Relaxed structures: Al2Cu

Hydrostatic pressure was applied to Al2Cu. The atoms and the lattice relaxed at each pressure.

Al2Cu (I4/mmm), at 3 GPa, relaxed in PBEsol (VASP):
{"group": "I4/mmm", "cell": {"a": 2.738, "c": 11.12}, "sites": [["Al", "4e", 0, 0, 0.3456], ["Cu", "2a", 0, 0, 0]]}

Al2Cu (I4/mmm), at 6 GPa, relaxed in PBEsol (VASP):
{"group": "I4/mmm", "cell": {"a": 2.717, "c": 11.025}, "sites": [["Al", "4e", 0, 0, 0.3451], ["Cu", "2a", 0, 0, 0]]}

Al2Cu (I4/mmm), at 9 GPa, relaxed in PBEsol (VASP):
{"group": "I4/mmm", "cell": {"a": 2.698, "c": 10.939}, "sites": [["Al", "4e", 0, 0, 0.3447], ["Cu", "2a", 0, 0, 0]]}

Al2Cu (I4/mmm), at 12 GPa, relaxed in PBEsol (VASP):
{"group": "I4/mmm", "cell": {"a": 2.68, "c": 10.862}, "sites": [["Al", "4e", 0, 0, 0.3443], ["Cu", "2a", 0, 0, 0]]}
